Relaxed structures: Ba2SrTi3O9

In Ba2SrTi3O9, one Ti atom in 6 (site 1 of 3) was replaced by Ni or Nb. All runs used one cell of 30 atoms, in which the atoms and the lattice relaxed.

Ni substituting for Ti (site 1 of 3) in Ba2SrTi3O9 (P4mm), 1 in 6, relaxed in PBEsol (VASP):
30
Lattice="3.9273 -3.9273 0 3.9273 3.9273 0 3.9273 0 11.7491" pbc="T T T"
Ti 3.927 0 0.315
Ni 7.855 0 0.314
O 3.927 -1.991 0.367
O 1.936 0 0.367
O 5.919 0 0.367
O 3.927 1.991 0.367
Sr 5.891 -1.964 2.192
O 3.927 0 2.231
O 7.855 0 2.186
Sr 5.891 1.964 2.192
O 3.927 -1.96 4.122
O 1.967 0 4.122
Ti 3.927 0 4.142
O 5.887 0 4.122
Ti 7.855 0 4.108
O 3.927 1.96 4.122
Ba 5.891 -1.964 6.127
O 7.855 0 6.112
Ba 5.891 1.964 6.127
O 3.927 0 6.169
O 7.855 -1.96 8.127
Ti 3.927 0 8.136
O 5.895 0 8.127
Ti 7.855 0 8.111
O 9.815 0 8.127
O 7.855 1.96 8.127
Ba 5.891 -1.964 10.134
O 3.927 0 10.14
O 7.855 0 10.112
Ba 5.891 1.964 10.134

Nb substituting for Ti (site 1 of 3) in Ba2SrTi3O9 (P4mm), 1 in 6, relaxed in PBEsol (VASP):
30
Lattice="3.9653 -3.9653 0 3.9654 3.9654 0.0001 3.9655 0.0002 11.9083" pbc="T T T"
Ti 3.95 0.006 0.338
Nb 7.916 0.006 0.336
O 3.95 -1.968 0.36
O 1.976 0.006 0.36
O 5.925 0.006 0.36
O 3.95 1.981 0.36
O 3.95 0.006 2.27
O 7.915 0.006 2.295
Sr 5.933 -1.976 2.376
Sr 5.933 1.989 2.376
O 3.95 -1.977 4.196
O 1.967 0.006 4.196
Ti 3.951 0.007 4.212
O 5.933 0.006 4.196
O 3.95 1.989 4.196
Ti 7.916 0.007 4.284
Ba 5.933 -1.976 6.229
O 3.95 0.006 6.23
O 7.916 0.007 6.229
Ba 5.933 1.989 6.229
O 7.916 -1.977 8.232
Ti 3.95 0.006 8.167
O 5.932 0.007 8.232
Ti 7.916 0.006 8.244
O 9.9 0.007 8.232
O 7.916 1.991 8.232
Ba 5.933 -1.976 10.175
O 3.951 0.007 10.246
O 7.916 0.006 10.245
Ba 5.933 1.989 10.175
